Crystal record: Ba8LaYC10 (P4)

Ba8LaYC10 was modelled from Ba4LaO5 (I4) by replacing 50% of the La by Y in an ordered pattern, then replacing O by C.

Method
VASP relaxed the cell in r2SCAN, with PBE PAW potentials (C, Y_sv, Ba_sv_GW, La), a 520 eV cutoff, Gaussian smearing of 0.1 eV. A copy was also relaxed with PBEsol (Quantum ESPRESSO).

Computing times, on virtual CPUs of a shared Intel Xeon server
Method | k-points | One run
r2SCAN (VASP) | 6×4×4 | not given
PBEsol (Quantum ESPRESSO) | 6×4×4 | 3.9 min on 16 CPUs
One run is the wall time to compute the 20-atom cell from scratch, at fixed geometry with those k-points, plus any analysis of its bands, orbitals and charges, which differs between methods.

The formation energy's elemental references include diamond-cubic C. The density of states is a broadened average over interpolated bands, and can be 20% or more from the value at the Fermi level itself.

Properties
Property | Method and value
Formation energy (eV/atom) | r2SCAN gives 1.066, PBEsol gives 1.193
Volume per atom (Å³) | r2SCAN gives 23.53, PBEsol gives 22.40
Density of states within 0.4 eV of E_F (states/eV per atom) | r2SCAN gives 1.06, PBEsol gives 1.06

It has no band gap in r2SCAN, and the states at the Fermi level are mainly C p.

Stability
At 0 K, the machine-learned potential MACE-MPA-0 finds it unstable, with imaginary vibration at the zone centre (down to 125i cm⁻¹). In r2SCAN it is unstable against its elements.

Structure
The crystal is tetragonal (P4). Its primitive cell in POSCAR format:
Ba8LaYC10
1.0
0 0 6.0206
-8.8416 0 0
0 -8.8416 0
C Ba Y La
10 8 1 1
Direct
0.9201 0 0
0.509 0.5 0.5
0.4982 0.7391 0.9341
0.0023 0.242 0.4193
0.0023 0.4193 0.758
0.4982 0.9341 0.2609
0.0023 0.758 0.5807
0.4982 0.2609 0.0659
0.4982 0.0659 0.7391
0.0023 0.5807 0.242
0.0011 0.704 0.9127
0.5013 0.2092 0.3999
0.0011 0.9127 0.296
0.5013 0.3999 0.7908
0.5013 0.7908 0.6001
0.0011 0.296 0.0873
0.5013 0.6001 0.2092
0.0011 0.0873 0.704
0.5062 0 0
0.0023 0.5 0.5